Relaxed structures: HfTiMoNi

One point defect at a time was put into HfTiMoNi: Ni-on-Ti antisite; Mo vacancy; Hf vacancy. The perfect cell has 32 atoms. Its lattice was held, and the atoms relaxed.

HfTiMoNi (F-43m), relaxed in PBEsol:
{"group": "F-43m", "cell": {"a": 6.256}, "sites": [["Hf", "4a", 0, 0, 0], ["Mo", "4d", 0.25, 0.25, 0.75], ["Ni", "4c", 0.25, 0.25, 0.25], ["Ti", "4b", 0, 0, 0.5]]}

HfTiMoNi (F-43m), relaxed in r2SCAN+rVV10:
{"group": "F-43m", "cell": {"a": 6.282}, "sites": [["Hf", "4a", 0, 0, 0], ["Mo", "4d", 0.25, 0.25, 0.75], ["Ni", "4c", 0.25, 0.25, 0.25], ["Ti", "4b", 0, 0, 0.5]]}

A neutral Ni-on-Ti antisite in HfTiMoNi (F-43m), 32-atom cell, relaxed in r2SCAN:
{"group": "F-43m", "cell": {"a": 12.604}, "sites": [["Hf", "4a", 0, 0, 0], ["Hf", "4b", 0, 0, 0.5], ["Hf", "24g", 0.0026, 0.25, 0.75], ["Mo", "16e", 0.1261, 0.1261, 0.1261], ["Mo", "16e", 0.1264, 0.1264, 0.6264], ["Ni", "4d", 0.25, 0.25, 0.75], ["Ni", "16e", 0.1237, 0.1237, 0.3763], ["Ni", "16e", 0.1241, 0.1241, 0.8759], ["Ti", "4c", 0.25, 0.25, 0.25], ["Ti", "24f", 0, 0, 0.2509]]}

A neutral Ni-on-Ti antisite in HfTiMoNi (F-43m), 32-atom cell, relaxed in PBEsol:
{"group": "F-43m", "cell": {"a": 12.513}, "sites": [["Hf", "4a", 0, 0, 0], ["Hf", "4b", 0, 0, 0.5], ["Hf", "24g", 0.0024, 0.25, 0.75], ["Mo", "16e", 0.1259, 0.1259, 0.1259], ["Mo", "16e", 0.1262, 0.1262, 0.6262], ["Ni", "4d", 0.25, 0.25, 0.75], ["Ni", "16e", 0.1238, 0.1238, 0.3762], ["Ni", "16e", 0.1245, 0.1245, 0.8755], ["Ti", "4c", 0.25, 0.25, 0.25], ["Ti", "24f", 0, 0, 0.251]]}

A neutral Ni-on-Ti antisite in HfTiMoNi (F-43m), 32-atom cell, relaxed in r2SCAN+rVV10:
{"group": "F-43m", "cell": {"a": 12.563}, "sites": [["Hf", "4a", 0, 0, 0], ["Hf", "4b", 0, 0, 0.5], ["Hf", "24g", 0.0027, 0.25, 0.75], ["Mo", "16e", 0.126, 0.126, 0.126], ["Mo", "16e", 0.1264, 0.1264, 0.6264], ["Ni", "4d", 0.25, 0.25, 0.75], ["Ni", "16e", 0.1237, 0.1237, 0.3763], ["Ni", "16e", 0.1242, 0.1242, 0.8758], ["Ti", "4c", 0.25, 0.25, 0.25], ["Ti", "24f", 0, 0, 0.2509]]}

A neutral Mo vacancy in HfTiMoNi (F-43m), 32-atom cell, relaxed in r2SCAN:
{"group": "F-43m", "cell": {"a": 12.604}, "sites": [["Hf", "16e", 0.1261, 0.1261, 0.1261], ["Hf", "16e", 0.1333, 0.1333, 0.6333], ["Mo", "4c", 0.25, 0.25, 0.25], ["Mo", "24f", 0, 0, 0.2513], ["Ni", "4a", 0, 0, 0], ["Ni", "4b", 0, 0, 0.5], ["Ni", "24g", 0.0017, 0.25, 0.25], ["Ti", "16e", 0.1221, 0.1221, 0.3779], ["Ti", "16e", 0.1226, 0.1226, 0.8774]]}

A neutral Mo vacancy in HfTiMoNi (F-43m), 32-atom cell, relaxed in PBEsol:
{"group": "F-43m", "cell": {"a": 12.513}, "sites": [["Hf", "16e", 0.1259, 0.1259, 0.1259], ["Hf", "16e", 0.133, 0.133, 0.633], ["Mo", "4c", 0.25, 0.25, 0.25], ["Mo", "24f", 0, 0, 0.2513], ["Ni", "4a", 0, 0, 0], ["Ni", "4b", 0, 0, 0.5], ["Ni", "24g", 0.002, 0.25, 0.25], ["Ti", "16e", 0.1221, 0.1221, 0.3779], ["Ti", "16e", 0.1229, 0.1229, 0.8771]]}

A neutral Mo vacancy in HfTiMoNi (F-43m), 32-atom cell, relaxed in r2SCAN+rVV10:
{"group": "F-43m", "cell": {"a": 12.563}, "sites": [["Hf", "16e", 0.126, 0.126, 0.126], ["Hf", "16e", 0.1335, 0.1335, 0.6335], ["Mo", "4c", 0.25, 0.25, 0.25], ["Mo", "24f", 0, 0, 0.2513], ["Ni", "4a", 0, 0, 0], ["Ni", "4b", 0, 0, 0.5], ["Ni", "24g", 0.0018, 0.25, 0.25], ["Ti", "16e", 0.1221, 0.1221, 0.3779], ["Ti", "16e", 0.1228, 0.1228, 0.8772]]}

A neutral Hf vacancy in HfTiMoNi (F-43m), 32-atom cell, relaxed in r2SCAN:
{"group": "F-43m", "cell": {"a": 12.604}, "sites": [["Hf", "4b", 0, 0, 0.5], ["Hf", "24g", 0.002, 0.25, 0.25], ["Mo", "16e", 0.1164, 0.1164, 0.1164], ["Mo", "16e", 0.1243, 0.1243, 0.6243], ["Ni", "16e", 0.1261, 0.1261, 0.3739], ["Ni", "16e", 0.1262, 0.1262, 0.8738], ["Ti", "4c", 0.25, 0.25, 0.25], ["Ti", "4d", 0.25, 0.25, 0.75], ["Ti", "24f", 0, 0, 0.2488]]}

A neutral Hf vacancy in HfTiMoNi (F-43m), 32-atom cell, relaxed in PBEsol:
{"group": "F-43m", "cell": {"a": 12.513}, "sites": [["Hf", "4b", 0, 0, 0.5], ["Hf", "24g", 0.0019, 0.25, 0.25], ["Mo", "16e", 0.116, 0.116, 0.116], ["Mo", "16e", 0.1244, 0.1244, 0.6244], ["Ni", "16e", 0.1255, 0.1255, 0.8745], ["Ni", "16e", 0.1263, 0.1263, 0.3737], ["Ti", "4c", 0.25, 0.25, 0.25], ["Ti", "4d", 0.25, 0.25, 0.75], ["Ti", "24f", 0, 0, 0.2491]]}

A neutral Hf vacancy in HfTiMoNi (F-43m), 32-atom cell, relaxed in r2SCAN+rVV10:
{"group": "F-43m", "cell": {"a": 12.563}, "sites": [["Hf", "4b", 0, 0, 0.5], ["Hf", "24g", 0.002, 0.25, 0.25], ["Mo", "16e", 0.116, 0.116, 0.116], ["Mo", "16e", 0.1243, 0.1243, 0.6243], ["Ni", "16e", 0.1261, 0.1261, 0.8739], ["Ni", "16e", 0.1262, 0.1262, 0.3738], ["Ti", "4c", 0.25, 0.25, 0.25], ["Ti", "4d", 0.25, 0.25, 0.75], ["Ti", "24f", 0, 0, 0.2488]]}
